Relaxed structures: CaHfO3

In CaHfO3, every Ca atom was replaced by Zn or Cd. Each began in the structure of CaHfO3, and the atoms and the lattice relaxed within its symmetry.

CaHfO3 (R-3), relaxed in r2SCAN (our DFT code):
{"group": "R-3", "cell": {"a": 5.541, "c": 15.223}, "sites": [["Ca", "6c", 0, 0, 0.1382], ["Hf", "6c", 0, 0, 0.3495], ["O", "18f", 0.0204, 0.3913, 0.9235]]}

CaHfO3 (R-3), relaxed in LDA+U (VASP):
{"group": "R-3", "cell": {"a": 5.467, "c": 14.901}, "sites": [["Ca", "6c", 0, 0, 0.138], ["Hf", "6c", 0, 0, 0.3498], ["O", "18f", 0.0221, 0.6301, 0.9228]]}

CaHfO3 (R-3), relaxed in OFR2 (VASP):
{"group": "R-3", "cell": {"a": 5.511, "c": 15.123}, "sites": [["Ca", "6c", 0, 0, 0.1377], ["Hf", "6c", 0, 0, 0.3492], ["O", "18f", 0.0206, 0.6282, 0.9232]]}

ZnHfO3 (R-3), relaxed in LDA+U (VASP):
{"group": "R-3", "cell": {"a": 5.197, "c": 13.585}, "sites": [["Hf", "6c", 0, 0, 0.3566], ["O", "18f", 0.0036, 0.6995, 0.7498], ["Zn", "6c", 0, 0, 0.1417]]}

ZnHfO3 (R-3), relaxed in OFR2 (VASP):
{"group": "R-3", "cell": {"a": 5.32, "c": 13.955}, "sites": [["Hf", "6c", 0, 0, 0.3535], ["O", "18f", 0.0069, 0.3058, 0.2523], ["Zn", "6c", 0, 0, 0.1367]]}

CdHfO3 (R-3), held on the lattice of CaHfO3, relaxed in r2SCAN (our DFT code):
{"group": "R-3", "cell": {"a": 5.541, "c": 15.223}, "sites": [["Cd", "6c", 0, 0, 0.1368], ["Hf", "6c", 0, 0, 0.3488], ["O", "18f", 0.02, 0.6362, 0.9243]]}

CdHfO3 (R-3), held on the lattice of CaHfO3, relaxed in PBEsol (our DFT code):
{"group": "R-3", "cell": {"a": 5.523, "c": 15.127}, "sites": [["Cd", "6c", 0, 0, 0.1365], ["Hf", "6c", 0, 0, 0.3489], ["O", "18f", 0.0206, 0.6371, 0.9241]]}
